Relaxed structures: CuInTe2

In CuInTe2, one Cu atom in 10 was replaced by Mn, Ni or Hg. All runs used one cell of 40 atoms, in which the atoms and the lattice relaxed.

CuInTe2 (I-42d), relaxed in r2SCAN+rVV10:
{"group": "I-42d", "cell": {"a": 6.196, "c": 12.419}, "sites": [["Cu", "4a", 0, 0, 0], ["In", "4b", 0, 0, 0.5], ["Te", "8d", 0.2158, 0.75, 0.125]]}

CuInTe2 (started in I-42d), relaxed in revPBE0:
{"group": "I-4", "cell": {"a": 6.289, "c": 12.606}, "sites": [["Cu", "2a", 0, 0, 0], ["Cu", "2c", 0, 0.5, 0.25], ["In", "2b", 0, 0, 0.5], ["In", "2d", 0, 0.5, 0.75], ["Te", "8g", 0.2235, 0.7499, 0.1251]]}

Mn substituting for Cu in CuInTe2 (I-42d), 1 in 10, spin-polarized, relaxed in r2SCAN:
{"group": "I-4", "cell": {"a": 14.018, "c": 12.572}, "sites": [["Cu", "2a", 0, 0, 0], ["Cu", "8g", 0.1, 0.7998, 0.2503], ["Cu", "8g", 0.1032, 0.2984, 0.4969], ["In", "2b", 0, 0, 0.5], ["In", "2c", 0, 0.5, 0.25], ["In", "8g", 0.0985, 0.2966, 0.0031], ["In", "8g", 0.1006, 0.8031, 0.7531], ["Mn", "2d", 0, 0.5, 0.75], ["Te", "8g", 0.0381, 0.6505, 0.6189], ["Te", "8g", 0.0429, 0.1636, 0.3743], ["Te", "8g", 0.0576, 0.135, 0.8749], ["Te", "8g", 0.0647, 0.6567, 0.1262], ["Te", "8g", 0.2356, 0.2431, 0.6254]]}

Mn substituting for Cu in CuInTe2 (I-42d), 1 in 10, spin-polarized, relaxed in PBEsol:
{"group": "I-4", "cell": {"a": 13.877, "c": 12.458}, "sites": [["Cu", "2a", 0, 0, 0], ["Cu", "8g", 0.0999, 0.7998, 0.2502], ["Cu", "8g", 0.1028, 0.2985, 0.4976], ["In", "2b", 0, 0, 0.5], ["In", "2c", 0, 0.5, 0.25], ["In", "8g", 0.0987, 0.2973, 0.0023], ["In", "8g", 0.1005, 0.8022, 0.7526], ["Mn", "2d", 0, 0.5, 0.75], ["Te", "8g", 0.036, 0.6479, 0.6202], ["Te", "8g", 0.0422, 0.1648, 0.3745], ["Te", "8g", 0.0582, 0.1339, 0.875], ["Te", "8g", 0.0658, 0.6573, 0.1259], ["Te", "8g", 0.2346, 0.2421, 0.6253]]}

Mn substituting for Cu in CuInTe2 (I-42d), 1 in 10, spin-polarized, relaxed in r2SCAN+rVV10:
{"group": "I-4", "cell": {"a": 13.938, "c": 12.497}, "sites": [["Cu", "2a", 0, 0, 0], ["Cu", "8g", 0.1, 0.7998, 0.2504], ["Cu", "8g", 0.1032, 0.2984, 0.497], ["In", "2b", 0, 0, 0.5], ["In", "2c", 0, 0.5, 0.25], ["In", "8g", 0.0986, 0.2966, 0.0032], ["In", "8g", 0.1006, 0.803, 0.7533], ["Mn", "2d", 0, 0.5, 0.75], ["Te", "8g", 0.0379, 0.6504, 0.6188], ["Te", "8g", 0.0428, 0.1638, 0.3743], ["Te", "8g", 0.0579, 0.1347, 0.8749], ["Te", "8g", 0.0649, 0.6569, 0.1262], ["Te", "8g", 0.2353, 0.2429, 0.6254]]}

Ni substituting for Cu in CuInTe2 (I-42d), 1 in 10, spin-polarized, relaxed in r2SCAN:
{"group": "I-4", "cell": {"a": 13.967, "c": 12.408}, "sites": [["Cu", "2a", 0, 0, 0], ["Cu", "8g", 0.0995, 0.3007, 0.5029], ["Cu", "8g", 0.1003, 0.7987, 0.2495], ["In", "2b", 0, 0, 0.5], ["In", "2c", 0, 0.5, 0.25], ["In", "8g", 0.0999, 0.3009, 0.997], ["In", "8g", 0.1011, 0.8028, 0.7499], ["Ni", "2d", 0, 0.5, 0.75], ["Te", "8g", 0.0363, 0.6433, 0.6302], ["Te", "8g", 0.0416, 0.1649, 0.3767], ["Te", "8g", 0.0569, 0.136, 0.8743], ["Te", "8g", 0.0631, 0.6559, 0.1234], ["Te", "8g", 0.2381, 0.2431, 0.6247]]}

Ni substituting for Cu in CuInTe2 (I-42d), 1 in 10, spin-polarized, relaxed in PBEsol (doubtful):
{"group": "I-4", "cell": {"a": 13.796, "c": 12.351}, "sites": [["Cu", "2a", 0, 0, 0], ["Cu", "8g", 0.099, 0.3009, 0.5018], ["Cu", "8g", 0.1003, 0.8002, 0.2494], ["In", "2b", 0, 0, 0.5], ["In", "2c", 0, 0.5, 0.25], ["In", "8g", 0.0996, 0.7992, 0.7474], ["In", "8g", 0.1011, 0.3018, 0.9983], ["Ni", "2d", 0, 0.5, 0.75], ["Te", "8g", 0.0327, 0.6377, 0.6292], ["Te", "8g", 0.0417, 0.1659, 0.376], ["Te", "8g", 0.0569, 0.1354, 0.875], ["Te", "8g", 0.0645, 0.6574, 0.1243], ["Te", "8g", 0.2351, 0.243, 0.6256]]}

Ni substituting for Cu in CuInTe2 (I-42d), 1 in 10, spin-polarized, relaxed in r2SCAN+rVV10:
{"group": "I-4", "cell": {"a": 13.892, "c": 12.328}, "sites": [["Cu", "2a", 0, 0, 0], ["Cu", "8g", 0.0994, 0.3007, 0.5031], ["Cu", "8g", 0.1004, 0.7986, 0.2494], ["In", "2b", 0, 0, 0.5], ["In", "2c", 0, 0.5, 0.25], ["In", "8g", 0.0999, 0.3011, 0.9968], ["In", "8g", 0.1011, 0.8031, 0.7498], ["Ni", "2d", 0, 0.5, 0.75], ["Te", "8g", 0.0359, 0.6432, 0.6305], ["Te", "8g", 0.0412, 0.1654, 0.3768], ["Te", "8g", 0.0571, 0.1357, 0.8743], ["Te", "8g", 0.0634, 0.656, 0.1232], ["Te", "8g", 0.2379, 0.243, 0.6247]]}

Ni substituting for Cu in CuInTe2 (I-42d), 1 in 10, spin-polarized, relaxed in HSE06:
{"group": "I-4", "cell": {"a": 13.996, "c": 12.502}, "sites": [["Cu", "2a", 0, 0, 0], ["Cu", "8g", 0.0998, 0.3003, 0.5012], ["Cu", "8g", 0.1002, 0.7991, 0.2498], ["In", "2b", 0, 0, 0.5], ["In", "2c", 0, 0.5, 0.25], ["In", "8g", 0.1, 0.3003, 0.9984], ["In", "8g", 0.1008, 0.8023, 0.7505], ["Ni", "2d", 0, 0.5, 0.75], ["Te", "8g", 0.0391, 0.6459, 0.6275], ["Te", "8g", 0.0433, 0.1619, 0.3759], ["Te", "8g", 0.056, 0.1383, 0.8746], ["Te", "8g", 0.0609, 0.6552, 0.1241], ["Te", "8g", 0.2398, 0.2442, 0.6248]]}

Ni substituting for Cu in CuInTe2 (I-42d), 1 in 10, spin-polarized, relaxed in revPBE0:
{"group": "I-4", "cell": {"a": 14.084, "c": 12.58}, "sites": [["Cu", "2a", 0, 0, 0], ["Cu", "8g", 0.0997, 0.3002, 0.5011], ["Cu", "8g", 0.1002, 0.7992, 0.2498], ["In", "2b", 0, 0, 0.5], ["In", "2c", 0, 0.5, 0.25], ["In", "8g", 0.1, 0.3003, 0.9987], ["In", "8g", 0.1008, 0.802, 0.7506], ["Ni", "2d", 0, 0.5, 0.75], ["Te", "8g", 0.0398, 0.646, 0.6274], ["Te", "8g", 0.0437, 0.1612, 0.3756], ["Te", "8g", 0.0556, 0.1391, 0.8748], ["Te", "8g", 0.0604, 0.655, 0.1242], ["Te", "8g", 0.2402, 0.2445, 0.6248]]}

Hg substituting for Cu in CuInTe2 (I-42d), 1 in 10, relaxed in r2SCAN:
{"group": "I-4", "cell": {"a": 14.043, "c": 12.6}, "sites": [["Cu", "2a", 0, 0, 0], ["Cu", "8g", 0.1011, 0.7997, 0.2501], ["Cu", "8g", 0.1043, 0.2973, 0.495], ["Hg", "2d", 0, 0.5, 0.75], ["In", "2b", 0, 0, 0.5], ["In", "2c", 0, 0.5, 0.25], ["In", "8g", 0.0991, 0.2958, 0.0045], ["In", "8g", 0.0999, 0.8041, 0.7529], ["Te", "8g", 0.0397, 0.6558, 0.6127], ["Te", "8g", 0.0414, 0.1629, 0.3737], ["Te", "8g", 0.0585, 0.1355, 0.8758], ["Te", "8g", 0.0642, 0.6573, 0.1262], ["Te", "8g", 0.2357, 0.244, 0.626]]}

Hg substituting for Cu in CuInTe2 (I-42d), 1 in 10, relaxed in PBEsol:
{"group": "I-4", "cell": {"a": 13.921, "c": 12.496}, "sites": [["Cu", "2a", 0, 0, 0], ["Cu", "8g", 0.101, 0.7998, 0.2502], ["Cu", "8g", 0.1045, 0.2972, 0.495], ["Hg", "2d", 0, 0.5, 0.75], ["In", "2b", 0, 0, 0.5], ["In", "2c", 0, 0.5, 0.25], ["In", "8g", 0.099, 0.2957, 0.0044], ["In", "8g", 0.0999, 0.8041, 0.7532], ["Te", "8g", 0.0384, 0.6556, 0.6125], ["Te", "8g", 0.0408, 0.1641, 0.3737], ["Te", "8g", 0.0593, 0.134, 0.8758], ["Te", "8g", 0.0655, 0.658, 0.1264], ["Te", "8g", 0.2344, 0.2431, 0.6259]]}

Hg substituting for Cu in CuInTe2 (I-42d), 1 in 10, relaxed in r2SCAN+rVV10:
{"group": "I-4", "cell": {"a": 13.962, "c": 12.525}, "sites": [["Cu", "2a", 0, 0, 0], ["Cu", "8g", 0.101, 0.7997, 0.2502], ["Cu", "8g", 0.1044, 0.2972, 0.4949], ["Hg", "2d", 0, 0.5, 0.75], ["In", "2b", 0, 0, 0.5], ["In", "2c", 0, 0.5, 0.25], ["In", "8g", 0.0991, 0.2957, 0.0046], ["In", "8g", 0.0998, 0.804, 0.7531], ["Te", "8g", 0.0394, 0.6557, 0.6125], ["Te", "8g", 0.0413, 0.1631, 0.3736], ["Te", "8g", 0.0588, 0.1351, 0.8758], ["Te", "8g", 0.0645, 0.6574, 0.1263], ["Te", "8g", 0.2353, 0.2439, 0.6261]]}

Hg substituting for Cu in CuInTe2 (I-42d), 1 in 10, relaxed in HSE06:
{"group": "I-4", "cell": {"a": 14.07, "c": 12.647}, "sites": [["Cu", "2a", 0, 0, 0], ["Cu", "8g", 0.101, 0.7995, 0.2503], ["Cu", "8g", 0.1042, 0.2982, 0.4957], ["Hg", "2d", 0, 0.5, 0.75], ["In", "2b", 0, 0, 0.5], ["In", "2c", 0, 0.5, 0.25], ["In", "8g", 0.0992, 0.2959, 0.0041], ["In", "8g", 0.1001, 0.8044, 0.7524], ["Te", "8g", 0.0415, 0.6553, 0.6144], ["Te", "8g", 0.0422, 0.1612, 0.3744], ["Te", "8g", 0.0574, 0.1376, 0.8754], ["Te", "8g", 0.0617, 0.6562, 0.1262], ["Te", "8g", 0.238, 0.2452, 0.6261]]}
